Computed properties of TaHfV2N4 (Pmm2)

TaHfV2N4 was derived from TaNbV2N4 (Pmm2; itself made from TaN by substitution) by replacing Nb by Hf.

The DFT code relaxed the cell in r2SCAN, with the DFT code's soft PAW datasets, plane waves to 500 eV, Gaussian smearing of 0.1 eV. A copy was also relaxed with the hybrid HSE06.

Computing times, on virtual CPUs of a shared AMD EPYC server
Method | k-points | One run
r2SCAN | 13×7×8 | 1.8 min on 1 CPU
r2SCAN+SOC | 13×7×8 | 2.2 min on 2 CPUs
HSE06 | 11×6×7 | 85 s on 4 CPUs
HSE12s | 11×6×7 | 93 s on 4 CPUs
PBEsol+DMFT (w2dynamics) | 14×8×8 | not given
One run is the wall time to compute the 8-atom cell from scratch, at fixed geometry with those k-points, plus any analysis of its bands, orbitals and charges, which differs between methods. DMFT's k-points and times are for primitive cells, which can have fewer atoms, and one run covers its bands and all the iterations of its loop.

The resistivity is only the part that phonons cause in a perfect, ordered crystal, by the Boltzmann equation with harmonic phonons and no thermal expansion. In tests, half of 74 compounds measured 1.1 to 2 times r2SCAN's value, or 1.2 to 2.1 times PBEsol's, in part from their defects. A quarter measured more, carbides often several times as much, and a few about a third less than was computed. Spin-orbit coupling is left out, and can matter with Hf or Ta: in tests with Ta, W, Re, Ir and Pt, leaving it out put the resistivity 4 to 36% low. The mean over directions is the inverse of the mean conductivity, and is near a polycrystal's value. HSE06 tends to make a metal's bands too wide and its moments too large, so a GGA is often nearer to measurement.

The crystal is orthorhombic (Pmm2). Its primitive cell in POSCAR format:
TaHfV2N4
1.0
2.8973 0 0
0 5.5403 0
0 0 4.9936
N V Hf Ta
4 2 1 1
Direct
0.5 0.7613 0.8323
0.5 0.2387 0.8323
0 0.7501 0.3387
0 0.2499 0.3387
0 0 0.9924
0.5 0.5 0.4949
0 0.5 0.9999
0.5 0 0.5041

At 0 K, r2SCAN finds no imaginary vibration in a supercell of 240 atoms.

Property | Method and value
Formation energy (eV/atom) | r2SCAN gives −1.323, HSE06 gives −1.243
Volume per atom (Å³) | r2SCAN gives 10.02, HSE06 gives 9.90
Resistivity from phonons at 300 K (mean over directions), in μΩ cm | r2SCAN gives 51.6

It has no band gap in r2SCAN, and the states at the Fermi level are mainly V d. It has none in HSE06 or HSE12s either. PBEsol in a DFT program disagrees on the resistivity from phonons at 300 K (mean over directions), giving 36.0 μΩ cm. Dynamical mean-field theory (PBEsol+DMFT in w2dynamics; U = 5.8 eV and J = 0.64 eV on V d; a static U of 6 eV on N p) describes the paramagnet at 600 K. Such results depend on U and J, and some true Mott insulators stay metals. The paramagnet is a Fermi liquid. It has a mass enhancement of 1.3 and no large unscreened d moment.